Computed properties of Gd2LuScO6 (P21/c)

Gd2LuScO6 was modelled from GdScO3 (Pnma) by replacing 50% of the Sc by Lu in an ordered pattern.

PBE: plane-wave DFT (our DFT code), gave the structure
HSE06: hybrid DFT (our DFT code), at the PBE geometry

Computing times, on virtual CPUs of a shared Intel Xeon (Granite Rapids) server
Method | k-points | One run
PBE (our DFT code) | 4×3×4 | 88 s on 8 CPUs
r2SCAN (VASP) | 4×3×4 | not given
HSE06 (our DFT code) | 2×2×2 | 6 min on 4 CPUs
One run is the wall time to compute the 20-atom cell from scratch, at fixed geometry with those k-points, plus any analysis of its bands, orbitals and charges, which differs between methods.

PBE: Without U the 4f levels lie too near the Fermi level. HSE06: An open 4f shell can settle in one of several states, which need not be the lowest. Bulk Gd2LuScO6 was computed with parallel spins. At its relaxed geometry under PBE, the lower of two antiparallel starts ends within 15 meV per magnetic atom, so the true order is left open.

The crystal is monoclinic (P21/c). Its primitive cell in fractional coordinates:
a, b, c = 5.854, 8.196, 5.586 Å; α, β, γ = 90.36°, 90°, 90°
O 0.3006 0.5723 0.6851
O 0.189 0.4305 0.1981
O 0.8006 0.9277 0.8149
O 0.689 0.0695 0.3019
O 0.6994 0.4277 0.3149
O 0.811 0.5695 0.8019
O 0.1994 0.0723 0.1851
O 0.311 0.9305 0.6981
O 0.5613 0.2442 0.866
O 0.9387 0.7442 0.366
O 0.0613 0.2558 0.634
O 0.4387 0.7558 0.134
Lu 0.5 0.5 0
Lu 0 0 0.5
Sc 0 0.5 0.5
Sc 0.5 0 0
Gd 0.0569 0.7497 0.9799
Gd 0.4431 0.2497 0.4799
Gd 0.5569 0.7503 0.5201
Gd 0.9431 0.2503 0.0201

At 0 K, the machine-learned potential SevenNet-l3i5 finds a vibration that is very soft or unstable. Its PBE energy of mixing from GdScO3 and GdLuO3 in the Pnma structure is +6 meV/atom.

Property | PBE | HSE06
Band gap (eV) | 3.06 | 6.27
Formation energy (eV/atom) | −3.456 | n/a
Spin moment per atom (μB) | 1.40 | 1.40
Volume per atom (Å³) | 13.40 | n/a

In PBE the valence edge is mainly O p; the conduction edge is mainly Gd f.